Relaxed structures: TaMoCo4

In TaMoCo4, one Ta atom in 4 was replaced by V, Mn or Nb. All runs used one cell of 24 atoms, in which the atoms and the lattice relaxed.

TaMoCo4 (F-43m), relaxed in PBEsol (VASP):
{"group": "F-43m", "cell": {"a": 6.581}, "sites": [["Co", "16e", 0.1248, 0.1248, 0.6248], ["Mo", "4c", 0.25, 0.25, 0.25], ["Ta", "4a", 0, 0, 0]]}

V substituting for Ta in TaMoCo4 (F-43m), 1 in 4, spin-polarized, relaxed in PBEsol (VASP):
{"group": "P-43m", "cell": {"a": 6.556}, "sites": [["Co", "4e", 0.376, 0.376, 0.624], ["Co", "12i", 0.1247, 0.1247, 0.6264], ["Mo", "4e", 0.2392, 0.2392, 0.2392], ["Ta", "3c", 0, 0.5, 0.5], ["V", "1a", 0, 0, 0]]}

Mn substituting for Ta in TaMoCo4 (F-43m), 1 in 4, spin-polarized, relaxed in PBEsol (VASP):
{"group": "P-43m", "cell": {"a": 6.545}, "sites": [["Co", "4e", 0.3764, 0.3764, 0.6236], ["Co", "12i", 0.1253, 0.1253, 0.6264], ["Mn", "1a", 0, 0, 0], ["Mo", "4e", 0.2352, 0.2352, 0.2352], ["Ta", "3c", 0, 0.5, 0.5]]}

Nb substituting for Ta in TaMoCo4 (F-43m), 1 in 4, relaxed in PBEsol (VASP):
{"group": "P-43m", "cell": {"a": 6.581}, "sites": [["Co", "4e", 0.3751, 0.3751, 0.6249], ["Co", "12i", 0.125, 0.125, 0.6245], ["Mo", "4e", 0.2499, 0.2499, 0.2499], ["Nb", "1a", 0, 0, 0], ["Ta", "3c", 0, 0.5, 0.5]]}
